Crystal record: BaCaZrTiO6 (P4mm)

This crystal was built from BaPbZrTiO6 (P4mm) by replacing Pb by Ca.

Method
We optimised the atoms and lattice with plane-wave r2SCAN in VASP, keeping the symmetry. We then ran the hybrid HSE06 (VASP) on the result. For comparison we relaxed it with PBEsol (Quantum ESPRESSO) and the machine-learned potential SevenNet-0.

Computing times, on virtual CPUs of a shared Intel Xeon server
Method | k-points | One run
r2SCAN (VASP) | 6×6×3 | not given
r2SCAN (GPAW) | 6×6×3 | 8.9 min on 2 CPUs
PBEsol (Quantum ESPRESSO) | 6×6×3 | not given
LAK (VASP) | 6×6×3 | not given
HSE06 (VASP) | 4×4×2 | not given
SevenNet-0 | n/a | under 1 s on 1 CPU
One run is the wall time to compute the 10-atom cell from scratch, at fixed geometry with those k-points, plus any analysis of its bands, orbitals and charges, which differs between methods.

A machine-learned potential finds that this structure, once disturbed, distorts and gains at least 6 meV per atom.

Structure
The crystal is tetragonal (P4mm). Its primitive cell in fractional coordinates:
a, b, c = 4.015, 4.015, 8.419 Å; α, β, γ = 90°, 90°, 90°
O 0.5 0 0.2956
O 0.5 0 0.7941
O 0 0.5 0.2956
O 0 0.5 0.7941
O 0.5 0.5 0.0179
O 0.5 0.5 0.5553
Ti 0.5 0.5 0.7714
Zr 0.5 0.5 0.2536
Ba 0 0 0.5191
Ca 0 0 0.9634

Ca has 4 O at 2.46 Å; Zr has 6 O at 1.98 to 2.54 Å; Ti has 6 O at 1.82 to 2.07 Å.

Stability
At 0 K, SevenNet-0 finds it unstable against strain.

Properties
Band gap (eV): r2SCAN gives 2.02, HSE06 gives 3.08, PBEsol gives 1.60
Formation energy (eV/atom): r2SCAN gives −3.483, PBEsol gives −3.240, SevenNet-0 gives −3.152
Volume per atom (Å³): r2SCAN gives 13.57, PBEsol gives 13.39, SevenNet-0 gives 14.39

In r2SCAN the gap is indirect; the valence edge is mainly O p; the conduction edge is mainly Ti d.